Relaxed structures: S

A uniaxial stress strained pure S along [0001]. Positive strain is tensile. The atoms and the rest of the lattice relaxed, so that the only stress is the imposed one.

S (P3221), -0.75% uniaxial strain along [0001], relaxed in HSE06+D3 (VASP):
{"group": "P3_221", "cell": {"a": 8.041, "c": 4.294}, "sites": [["S", "3a", 0, 0.1045, "1/3"], ["S", "6c", 0.2361, 0.679, 0.0863]]}

S (P3221), -0.75% uniaxial strain along [0001], relaxed in rVV10 (VASP) (doubtful: it relaxed to a cell whose proportions differ from the given one's by over 8%):
{"group": "P3_221", "cell": {"a": 7.514, "c": 4.388}, "sites": [["S", "3a", 0, 0.1154, "1/3"], ["S", "6c", 0.2306, 0.6866, 0.0957]]}

S (P3221), -0.75% uniaxial strain along [0001], relaxed in r2SCAN+D3(BJ) (our DFT code):
{"group": "P3_221", "cell": {"a": 7.567, "c": 4.335}, "sites": [["S", "3a", 0, 0.1127, "1/3"], ["S", "6c", 0.2325, 0.6858, 0.0912]]}

S (P3221), -0.75% uniaxial strain along [0001], relaxed in LDA (our DFT code) (doubtful: it relaxed to a cell whose proportions differ from the given one's by over 8%):
{"group": "P3_221", "cell": {"a": 7.149, "c": 4.298}, "sites": [["S", "3a", 0, 0.1208, "1/3"], ["S", "6c", 0.2266, 0.6881, 0.0879]]}

S (P3221), +0.75% uniaxial strain along [0001], relaxed in HSE06+D3 (VASP):
{"group": "P3_221", "cell": {"a": 8.022, "c": 4.359}, "sites": [["S", "3a", 0, 0.1038, "1/3"], ["S", "6c", 0.2372, 0.6798, 0.0883]]}

S (P3221), +0.75% uniaxial strain along [0001], relaxed in rVV10 (VASP) (doubtful: it relaxed to a cell whose proportions differ from the given one's by over 8%):
{"group": "P3_221", "cell": {"a": 7.487, "c": 4.455}, "sites": [["S", "3a", 0, 0.1148, "1/3"], ["S", "6c", 0.2305, 0.6857, 0.0965]]}

S (P3221), +0.75% uniaxial strain along [0001], relaxed in r2SCAN+D3(BJ) (our DFT code):
{"group": "P3_221", "cell": {"a": 7.543, "c": 4.401}, "sites": [["S", "3a", 0, 0.1121, "1/3"], ["S", "6c", 0.2338, 0.687, 0.0942]]}

S (P3221), +0.75% uniaxial strain along [0001], relaxed in LDA (our DFT code) (doubtful: it relaxed to a cell whose proportions differ from the given one's by over 8%):
{"group": "P3_221", "cell": {"a": 7.136, "c": 4.363}, "sites": [["S", "3a", 0, 0.1196, "1/3"], ["S", "6c", 0.2235, 0.682, 0.0827]]}

S (P3221), +1.5% uniaxial strain along [0001], relaxed in rVV10 (VASP) (doubtful: it relaxed to a cell whose proportions differ from the given one's by over 8%):
{"group": "P3_221", "cell": {"a": 7.474, "c": 4.488}, "sites": [["S", "3a", 0, 0.1145, "1/3"], ["S", "6c", 0.2306, 0.6853, 0.0969]]}

S (P3221), +1.5% uniaxial strain along [0001], relaxed in LDA (our DFT code) (doubtful: it relaxed to a cell whose proportions differ from the given one's by over 8%):
{"group": "P3_221", "cell": {"a": 7.127, "c": 4.396}, "sites": [["S", "3a", 0, 0.1191, "1/3"], ["S", "6c", 0.2233, 0.6809, 0.0826]]}

S (P3221), +1.5% uniaxial strain along [0001], other dimensions held, relaxed in rVV10 (VASP) (doubtful: it relaxed to a cell whose proportions differ from the given one's by over 8%):
{"group": "P3_221", "cell": {"a": 7.501, "c": 4.488}, "sites": [["S", "3a", 0, 0.114, "1/3"], ["S", "6c", 0.2316, 0.6863, 0.0983]]}
